Computed properties of Ga8PN5As2 (Imm2)

Ga8PN5As2 was modelled from Ga4P3As (Amm2; itself made from GaP by substitution) by replacing 83.3% of the P by N in an ordered pattern.

Method
PBEsol: plane-wave DFT (VASP), gave the structure
MACE-MPA-0: machine-learned potential, relaxed for itself

Computing times, on virtual CPUs of a shared server
Method | k-points | One run
PBEsol (VASP) | 5×5×5 | 3.2 min on 8 CPUs
MACE-MPA-0 | n/a | under 1 s on 1 CPU
One run is the wall time to compute the 16-atom cell from scratch, at fixed geometry with those k-points, plus any analysis of its bands, orbitals and charges, which differs between methods.

The density of states is a broadened average over interpolated bands, and can be 20% or more from the value at the Fermi level itself. The formation energy's elemental references include orthorhombic P.

Properties
Formation energy (eV/atom): PBEsol gives −0.210, MACE-MPA-0 gives −0.158
Volume per atom (Å³): PBEsol gives 14.88, MACE-MPA-0 gives 15.47
Bulk modulus (GPa): MACE-MPA-0 gives 74
Density of states within 0.4 eV of E_F (states/eV per atom): PBEsol gives 0.09

It has no band gap in PBEsol, and the states at the Fermi level are mainly As p and Ga p.

Stability
At 0 K, MACE-MPA-0 finds no imaginary vibration at the zone centre. Its PBEsol energy of mixing from Ga4P3As and Ga4N3As in the Amm2 structure is +50 meV/atom.

Structure
data_Ga8PN5As2
_symmetry_space_group_name_H-M 'Imm2'
_symmetry_Int_Tables_number 44
_cell_length_a 6.88
_cell_length_b 6.992
_cell_length_c 9.902
_cell_angle_alpha 90
_cell_angle_beta 90
_cell_angle_gamma 90
loop_
_atom_site_label
_atom_site_fract_x
_atom_site_fract_y
_atom_site_fract_z
N1 0.2505 0.2518 0.125
P1 0 0 0.3736
N2 0.5 0 0.375
Ga1 0.2716 0 0.2408
Ga2 0 0.2774 0.0113
Ga3 0 0.2428 0.5247
Ga4 0.2493 0 0.7203
As1 0 0 0.8794
As2 0 0.5 0.3781